Relaxed structures: Rb2AgNbS4

Films of Rb2AgNbS4 with (100) faces were cut to different thicknesses. Each has the bulk's composition, and bare surfaces. The in-plane lattice was held at the bulk's, and all atoms relaxed.

Rb2AgNbS4 (Fddd), relaxed in r2SCAN:
{"group": "Fddd", "origin": 2, "cell": {"a": 5.939, "b": 13.713, "c": 23.7}, "sites": [["Ag", "8b", 0.125, 0.125, 0.625], ["Nb", "8a", 0.125, 0.125, 0.125], ["Rb", "16g", 0.125, 0.125, 0.305], ["S", "32h", 0.0905, 0.2755, 0.4311]]}

Rb2AgNbS4 (Fddd), relaxed in PBEsol:
{"group": "Fddd", "origin": 2, "cell": {"a": 5.836, "b": 13.505, "c": 23.372}, "sites": [["Ag", "8b", 0.125, 0.125, 0.625], ["Nb", "8a", 0.125, 0.125, 0.125], ["Rb", "16g", 0.125, 0.125, 0.3049], ["S", "32h", 0.0945, 0.2743, 0.4317]]}

The (100) surface of Rb2AgNbS4 (Fddd), 4.4 Å film, relaxed in r2SCAN:
24
Lattice="13.6909 0.0084 0 -6.8311 11.865 0 0 0 16.2736" pbc="T T F"
S 12.752 0.474 5.992
S -5.892 11.399 5.992
Nb -3.416 5.933 6.531
Rb 0.437 3.595 6.637
Rb 6.423 8.278 6.637
S 3.895 4.072 6.892
S 2.965 7.801 6.892
Ag 6.845 0.004 6.988
S 10.566 4.046 7.714
S -3.706 7.828 7.714
Ag 0 0 8.137
Rb 6.986 3.882 8.137
Nb 3.43 5.937 8.137
Rb -0.126 7.991 8.137
S 8.633 0.699 8.559
S -1.773 11.174 8.559
Ag -3.416 5.933 9.285
S 1.582 5.408 9.382
S 5.277 6.466 9.382
Rb 2.897 2.174 9.637
Rb 3.963 9.699 9.637
Nb 6.845 0.004 9.743
S 12.819 0.589 10.281
S -5.959 11.284 10.281

The (100) surface of Rb2AgNbS4 (Fddd), 4.4 Å film, relaxed in PBEsol:
24
Lattice="13.4965 0.0007 0 -6.7407 11.6926 0 0 0 16.2736" pbc="T T F"
S 12.58 0.508 6.022
S -5.824 11.186 6.022
Nb -3.37 5.846 6.395
Rb 0.447 3.612 6.624
Rb 6.309 8.081 6.624
S 3.841 3.992 6.894
S 2.915 7.701 6.894
Ag 6.748 0 7.095
S 10.385 3.997 7.617
S -3.629 7.696 7.617
Ag 0 0 8.137
Rb 6.875 3.826 8.137
Nb 3.378 5.847 8.137
Rb -0.12 7.867 8.137
S 8.48 0.7 8.657
S -1.724 10.993 8.657
Ag -3.37 5.846 9.179
S 1.54 5.322 9.38
S 5.216 6.372 9.38
Rb 2.906 2.191 9.649
Rb 3.85 9.502 9.649
Nb 6.748 0 9.879
S 12.599 0.541 10.252
S -5.844 11.152 10.252

The (100) surface of Rb2AgNbS4 (Fddd), 5.8 Å film, relaxed in r2SCAN:
32
Lattice="13.6909 0.0084 0 -6.8311 11.865 0 0 0 17.7326" pbc="T T F"
Nb -3.416 5.933 5.533
S 10.187 4.042 6.675
S -3.327 7.831 6.675
S 4.166 4.209 6.782
S 2.694 7.665 6.782
Ag 6.845 0.004 6.901
Rb -0.083 3.153 7.028
Rb 6.942 8.721 7.028
S 12.613 0.015 7.172
S -5.753 11.858 7.172
Nb 3.43 5.937 8.008
Ag -3.416 5.933 8.285
S 8.618 0.81 8.373
S -1.758 11.064 8.373
Rb 7.083 4.014 8.511
Rb -0.223 7.859 8.511
Rb 3.192 1.926 9.221
Rb 3.668 9.947 9.221
Ag 0 0 9.448
S 1.658 5.131 9.36
S 5.202 6.742 9.36
Nb 6.845 0.004 9.724
S -2.337 5.926 10.561
S 9.197 5.948 10.561
Rb 10.358 2.788 10.705
Rb -3.498 9.085 10.705
Ag 3.43 5.937 10.832
S 6.11 1.732 10.951
S 0.75 10.141 10.951
S 0.089 1.899 11.058
S 6.771 9.975 11.058
Nb 0 0 12.2

The (100) surface of Rb2AgNbS4 (Fddd), 5.8 Å film, relaxed in PBEsol:
32
Lattice="13.4965 0.0007 0 -6.7407 11.6926 0 0 0 17.7326" pbc="T T F"
Nb -3.37 5.846 5.776
S 4.082 4.118 6.819
S 2.673 7.575 6.819
Ag 6.748 0 6.912
S 10.08 3.933 6.887
S -3.325 7.76 6.887
S 12.426 0.011 7.048
Rb -0.027 3.125 7.012
Rb 6.783 8.568 7.012
S -5.67 11.683 7.048
Nb 3.378 5.847 8.053
S 8.526 0.783 8.331
S -1.77 10.91 8.331
Rb 6.973 3.945 8.486
Ag -3.37 5.846 8.453
Rb -0.217 7.748 8.486
Rb 3.153 1.902 9.246
Rb 3.603 9.792 9.246
Ag 0 0 9.28
S 1.6 5.064 9.402
S 5.155 6.629 9.402
Nb 6.748 0 9.68
Rb 10.153 2.722 10.721
S -2.3 5.836 10.684
S 9.056 5.857 10.684
Rb -3.398 8.971 10.721
S 0.046 1.914 10.846
Ag 3.378 5.847 10.821
S 6.71 9.779 10.846
S 6.044 1.729 10.913
S 0.712 9.965 10.913
Nb 0 0 11.957

The (100) surface of Rb2AgNbS4 (Fddd), 7.3 Å film, relaxed in r2SCAN:
40
Lattice="13.6909 0.0084 0 -6.8311 11.865 0 0 0 19.1915" pbc="T T F"
S 12.634 0.105 6.14
S -5.774 11.768 6.14
Rb 0.398 3.087 6.659
S 4.121 4.145 6.684
Nb -3.416 5.933 6.657
S 2.738 7.728 6.684
Rb 6.462 8.786 6.659
Ag 6.845 0.004 6.768
S 10.664 4.115 7.844
S -3.804 7.758 7.844
Nb 3.43 5.937 7.875
S 8.685 0.531 8.291
Rb 7.076 4.113 8.312
Rb -0.216 7.76 8.312
S -1.825 11.343 8.291
Ag 0 0 8.439
S 1.645 5.191 9.184
S 5.215 6.682 9.184
Nb 6.845 0.004 9.596
Rb 3.149 2.14 9.596
Ag -3.416 5.933 9.596
Rb 3.711 9.734 9.596
S -0.246 1.918 10.008
S 7.106 9.955 10.008
Ag 3.43 5.937 10.753
S 6.383 1.861 10.9
Rb 10.29 2.256 10.88
Rb -3.43 9.617 10.88
S 0.477 10.012 10.9
Nb 0 0 11.317
S 8.499 5.366 11.347
S -1.639 6.508 11.347
Ag 6.845 0.004 12.424
S 1.898 0.296 12.507
Rb 0.954 4.05 12.533
Nb -3.416 5.933 12.534
Rb 5.906 7.824 12.533
S 4.962 11.578 12.507
S 4.042 5.069 13.052
S 2.818 6.804 13.052

The (100) surface of Rb2AgNbS4 (Fddd), 7.3 Å film, relaxed in PBEsol:
40
Lattice="13.4965 0.0007 0 -6.7407 11.6926 0 0 0 19.1915" pbc="T T F"
S 12.443 0.104 6.181
S -5.687 11.59 6.181
Rb 0.424 3.053 6.677
S 4.049 4.059 6.724
Nb -3.37 5.846 6.727
S 2.706 7.634 6.724
Rb 6.332 8.64 6.677
Ag 6.748 0 6.823
S 10.532 4.026 7.901
Nb 3.378 5.847 7.919
S -3.776 7.667 7.901
S 8.583 0.532 8.289
Rb 6.976 4.043 8.287
Rb -0.22 7.651 8.287
S -1.827 11.162 8.289
Ag 0 0 8.441
S 1.597 5.115 9.229
S 5.159 6.578 9.229
Nb 6.748 0 9.596
Rb 3.113 2.101 9.596
Ag -3.37 5.846 9.596
Rb 3.643 9.593 9.596
S -0.256 1.908 9.963
S 7.011 9.785 9.963
Ag 3.378 5.847 10.751
S 6.292 1.855 10.903
Rb 10.137 2.216 10.904
Rb -3.381 9.477 10.904
S 0.464 9.838 10.903
Nb 0 0 11.272
S 8.346 5.289 11.291
S -1.59 6.404 11.291
Ag 6.748 0 12.368
S 1.884 0.311 12.468
Rb 0.944 3.954 12.515
Nb -3.37 5.846 12.465
Rb 5.811 7.739 12.515
S 4.872 11.382 12.468
S 3.993 4.986 13.011
S 2.763 6.708 13.011
